Relaxed structures: Y2Al3Si2

Films of Y2Al3Si2 with (001) faces were cut to different thicknesses. Each has the bulk's composition, and bare surfaces. The in-plane lattice was held at the bulk's, and all atoms relaxed.

Y2Al3Si2 (C2/m), relaxed in r2SCAN+SOC:
{"group": "C2/m", "cell": {"a": 10.17, "b": 4.04, "c": 6.61, "beta": 101.12}, "sites": [["Al", "2a", 0, 0, 0], ["Al", "4i", 0.1934, 0.5, 0.868], ["Si", "4i", 0.0919, 0, 0.6413], ["Y", "4i", 0.1202, 0.5, 0.3221]]}

The (001) surface of Y2Al3Si2 (C2/m), 6.4 Å film, relaxed in r2SCAN:
7
Lattice="5.4717 0.0031 0 -1.4935 3.7537 0 0 0 17.6333" pbc="T T F"
Si 3.846 3.704 6.46
Y 2.673 1.064 6.644
Al -0.081 2.142 7.931
Al 2.818 3.295 8.817
Al 1.74 0.692 9.702
Y 4.457 1.773 10.99
Si 1.791 2.887 11.174

The (001) surface of Y2Al3Si2 (C2/m), 6.4 Å film, relaxed in PBEsol:
7
Lattice="5.4334 0 0 -1.4852 3.7328 0 0 0 17.6333" pbc="T T F"
Si 3.838 3.689 6.458
Y 2.676 1.065 6.659
Al -0.055 2.14 7.926
Al 2.797 3.275 8.817
Al 1.701 0.677 9.707
Y 4.403 1.752 10.974
Si 1.755 2.86 11.175

The (001) surface of Y2Al3Si2 (C2/m), 6.4 Å film, relaxed in r2SCAN+SOC:
7
Lattice="5.4717 0.0031 0 -1.4935 3.7537 0 0 0 17.6333" pbc="T T F"
Si 3.847 3.704 6.459
Y 2.674 1.064 6.644
Al -0.08 2.142 7.931
Al 2.818 3.295 8.817
Al 1.739 0.692 9.703
Y 4.456 1.773 10.99
Si 1.79 2.886 11.174

The (001) surface of Y2Al3Si2 (C2/m), 12.9 Å film, relaxed in r2SCAN:
14
Lattice="5.4717 0.0031 0 -1.4935 3.7537 0 0 0 24.0732" pbc="T T F"
Si 3.962 3.75 6.384
Y 2.749 1.094 6.662
Al -0.029 2.162 7.857
Al 2.851 3.308 8.758
Al 1.578 0.628 9.63
Y 4.328 1.722 10.906
Si 1.541 2.787 11.115
Si 2.937 3.342 12.958
Y 1.643 0.654 13.167
Al 4.392 1.748 14.443
Al 1.626 2.821 15.315
Al 0.528 0.21 16.217
Y 3.221 1.282 17.411
Si 0.516 2.379 17.689

The (001) surface of Y2Al3Si2 (C2/m), 12.9 Å film, relaxed in PBEsol:
14
Lattice="5.4334 0 0 -1.4852 3.7328 0 0 0 24.0732" pbc="T T F"
Si 3.915 3.72 6.415
Y 2.722 1.083 6.702
Al -0.028 2.151 7.873
Al 2.801 3.277 8.787
Al 1.544 0.614 9.652
Y 4.286 1.705 10.92
Si 1.515 2.764 11.127
Si 2.928 3.327 12.946
Y 1.642 0.653 13.153
Al 4.384 1.744 14.421
Al 1.641 2.815 15.286
Al 0.522 0.208 16.2
Y 3.205 1.275 17.371
Si 0.527 2.372 17.658

The (001) surface of Y2Al3Si2 (C2/m), 12.9 Å film, relaxed in r2SCAN+SOC:
14
Lattice="5.4717 0.0031 0 -1.4935 3.7537 0 0 0 24.0732" pbc="T T F"
Si 3.961 3.75 6.385
Y 2.749 1.094 6.662
Al -0.029 2.162 7.857
Al 2.851 3.308 8.758
Al 1.578 0.628 9.631
Y 4.328 1.722 10.906
Si 1.541 2.787 11.115
Si 2.936 3.342 12.959
Y 1.643 0.654 13.167
Al 4.393 1.748 14.443
Al 1.626 2.821 15.315
Al 0.528 0.21 16.216
Y 3.221 1.282 17.411
Si 0.516 2.379 17.688

The (001) surface of Y2Al3Si2 (C2/m), 19.3 Å film, relaxed in r2SCAN:
21
Lattice="5.4717 0.0031 0 -1.4935 3.7537 0 0 0 30.5131" pbc="T T F"
Si 0.008 0.003 6.365
Y 2.772 1.103 6.644
Al -0.011 2.17 7.84
Al 2.869 3.315 8.74
Al 1.591 0.633 9.611
Y 4.34 1.727 10.888
Si 1.55 2.791 11.092
Si 2.944 3.345 12.928
Y 1.649 0.656 13.167
Al 4.387 1.746 14.402
Al 1.659 2.834 15.257
Al 0.424 0.169 16.111
Y 3.163 1.258 17.346
Si 0.374 2.323 17.586
Si 1.768 2.877 19.422
Y 0.471 0.187 19.625
Al 3.22 1.281 20.902
Al 0.449 2.353 21.773
Al 3.329 3.498 22.673
Y 2.04 0.812 23.869
Si -0.669 1.908 24.148

The (001) surface of Y2Al3Si2 (C2/m), 19.3 Å film, relaxed in PBEsol:
21
Lattice="5.4334 0 0 -1.4852 3.7328 0 0 0 30.5131" pbc="T T F"
Si 3.933 3.727 6.418
Y 2.737 1.089 6.706
Al -0.017 2.155 7.879
Al 2.812 3.281 8.792
Al 1.548 0.616 9.655
Y 4.287 1.706 10.923
Si 1.512 2.764 11.127
Si 2.923 3.325 12.94
Y 1.635 0.651 13.176
Al 4.364 1.736 14.399
Al 1.646 2.817 15.257
Al 0.413 0.164 16.114
Y 3.141 1.25 17.337
Si 0.369 2.308 17.574
Si 1.779 2.87 19.386
Y 0.489 0.195 19.59
Al 3.228 1.284 20.858
Al 0.48 2.353 21.722
Al 3.308 3.478 22.634
Y 2.039 0.811 23.807
Si -0.642 1.906 24.095

The (001) surface of Y2Al3Si2 (C2/m), 19.3 Å film, relaxed in r2SCAN+SOC:
21
Lattice="5.4717 0.0031 0 -1.4935 3.7537 0 0 0 30.5131" pbc="T T F"
Si 0.009 0.004 6.366
Y 2.773 1.103 6.645
Al -0.009 2.17 7.841
Al 2.87 3.316 8.74
Al 1.591 0.633 9.611
Y 4.34 1.727 10.888
Si 1.55 2.791 11.091
Si 2.944 3.345 12.928
Y 1.648 0.656 13.166
Al 4.387 1.745 14.402
Al 1.659 2.834 15.257
Al 0.424 0.169 16.111
Y 3.163 1.258 17.347
Si 0.374 2.323 17.585
Si 1.767 2.877 19.422
Y 0.471 0.187 19.625
Al 3.22 1.281 20.902
Al 0.448 2.352 21.773
Al 3.327 3.498 22.672
Y 2.039 0.811 23.868
Si -0.669 1.908 24.147
